Trigonal Pt6Se5STe6 from first principles

Pt6Se5STe6 was built from PtSTe (P-3m1; itself made from PtTe2 by substitution) by replacing 83.3% of the S by Se in an ordered pattern.

The geometry is from r2SCAN+D3(BJ) (our DFT code, 500 eV cutoff) under symmetry constraints. Values from PBE+D3(BJ) (our DFT code) follow a separate relaxation.

Computing times, on virtual CPUs of a shared Intel Xeon (Granite Rapids) server
Method | k-points | One run
r2SCAN+D3(BJ) (our DFT code) | 5×5×3 | 7 min on 1 CPU
r2SCAN+D3(BJ) (VASP) | 5×5×3 | not given
PBE+D3(BJ) (our DFT code) | 5×5×3 | 4.9 min on 1 CPU
r2SCAN (our DFT code) | 5×5×3 | 2.3 min on 1 CPU
One run is the wall time to compute the 18-atom cell from scratch, at fixed geometry with those k-points, plus any analysis of its bands, orbitals and charges, which differs between methods.

The density of states is a broadened average over interpolated bands, and can be 20% or more from the value at the Fermi level itself. The orbitals' densities at the program's own Fermi level add up to more than the r2SCAN+D3(BJ) density of states. Two such values in three are over 10% too low, and some by half. The formation energy's elemental references include the S8 molecule.

Trigonal, P31m (No. 157), with a = 6.736 Å, c = 10.189 Å
S 1a (0, 0, 0.1098)
Se 2b (1/3, 2/3, 0.1221), 3c (0, 0.3381, 0.8834)
Te 3c (0, 0.3332, 0.3582), 1a (0, 0, 0.6386), 2b (1/3, 2/3, 0.6395)
Pt 3c (0, 0.6713, 0.0025), 3c (0, 0.6661, 0.4987)

Method | Formation energy (eV/atom) | Volume per atom (Å³) | Density of states within 0.4 eV of E_F (states/eV per atom)
r2SCAN+D3(BJ) | −0.404 | 22.24 | 0.32
PBE+D3(BJ) | −0.367 | 21.54 | 0.36

It has no band gap in r2SCAN+D3(BJ), and the states at the Fermi level are mainly Te p, Pt d and Se p.